Relaxed structures: Al2GaNP2

In Al2GaNP2, one Ga atom in 4 was replaced by Ge, Cd or Hg. All runs used one cell of 24 atoms, in which the atoms and the lattice relaxed.

Al2GaNP2 (P3m1), relaxed in TPSS (VASP):
{"group": "P3m1", "cell": {"a": 3.672, "c": 8.981}, "sites": [["Al", "1b", "1/3", "2/3", 0.9985], ["Al", "1c", "2/3", "1/3", 0.6326], ["Ga", "1a", 0, 0, 0.3605], ["N", "1c", "2/3", "1/3", 0.4231], ["P", "1a", 0, 0, 0.0988], ["P", "1b", "1/3", "2/3", 0.7365]]}

Ge substituting for Ga in Al2GaNP2 (P3m1), 1 in 4, spin-polarized, relaxed in PBEsol (VASP):
{"group": "P3m1", "cell": {"a": 7.34, "c": 8.922}, "sites": [["Al", "1b", "1/3", "2/3", 0.6334], ["Al", "1c", "2/3", "1/3", 0.9965], ["Al", "3d", 0.1674, 0.3348, 0.9998], ["Al", "3d", 0.3318, 0.1659, 0.6319], ["Ga", "3d", 0.0029, 0.5015, 0.3612], ["Ge", "1a", 0, 0, 0.3667], ["N", "1b", "1/3", "2/3", 0.4223], ["N", "3d", 0.3304, 0.1652, 0.4199], ["P", "1a", 0, 0, 0.1019], ["P", "1c", "2/3", "1/3", 0.7328], ["P", "3d", 0.1663, 0.3327, 0.7369], ["P", "3d", 0.5006, 0.0012, 0.0991]]}

Cd substituting for Ga in Al2GaNP2 (P3m1), 1 in 4, relaxed in PBEsol (VASP):
{"group": "P3m1", "cell": {"a": 7.285, "c": 9.106}, "sites": [["Al", "1b", "1/3", "2/3", 0.6222], ["Al", "1c", "2/3", "1/3", 0.0075], ["Al", "3d", 0.1668, 0.3337, 0.9923], ["Al", "3d", 0.3426, 0.1713, 0.63], ["Cd", "1a", 0, 0, 0.3641], ["Ga", "3d", 0.5072, 0.0144, 0.363], ["N", "1b", "1/3", "2/3", 0.4185], ["N", "3d", 0.3661, 0.183, 0.4271], ["P", "1a", 0, 0, 0.0894], ["P", "1c", "2/3", "1/3", 0.7529], ["P", "3d", 0.0045, 0.5023, 0.103], ["P", "3d", 0.1674, 0.3347, 0.7332]]}

Hg substituting for Ga in Al2GaNP2 (P3m1), 1 in 4, relaxed in PBEsol (VASP):
{"group": "P3m1", "cell": {"a": 7.304, "c": 9.098}, "sites": [["Al", "1b", "1/3", "2/3", 0.6224], ["Al", "1c", "2/3", "1/3", 0.0074], ["Al", "3d", 0.168, 0.336, 0.9932], ["Al", "3d", 0.3409, 0.1704, 0.6305], ["Ga", "3d", 0.5071, 0.0141, 0.3631], ["Hg", "1a", 0, 0, 0.3572], ["N", "1b", "1/3", "2/3", 0.4187], ["N", "3d", 0.3713, 0.1857, 0.4281], ["P", "1a", 0, 0, 0.0857], ["P", "1c", "2/3", "1/3", 0.7527], ["P", "3d", 0.0038, 0.5019, 0.1032], ["P", "3d", 0.1677, 0.3354, 0.7338]]}

Hg substituting for Ga in Al2GaNP2 (P3m1), 1 in 4, relaxed in TPSS (VASP):
{"group": "P3m1", "cell": {"a": 7.368, "c": 9.109}, "sites": [["Al", "1b", "1/3", "2/3", 0.6229], ["Al", "1c", "2/3", "1/3", 0.0078], ["Al", "3d", 0.1683, 0.3366, 0.9936], ["Al", "3d", 0.3409, 0.1705, 0.6316], ["Ga", "3d", 0.5074, 0.0148, 0.3633], ["Hg", "1a", 0, 0, 0.356], ["N", "1b", "1/3", "2/3", 0.4196], ["N", "3d", 0.3731, 0.1865, 0.4298], ["P", "1a", 0, 0, 0.0814], ["P", "1c", "2/3", "1/3", 0.7527], ["P", "3d", 0.0033, 0.5016, 0.1017], ["P", "3d", 0.1679, 0.3357, 0.7332]]}
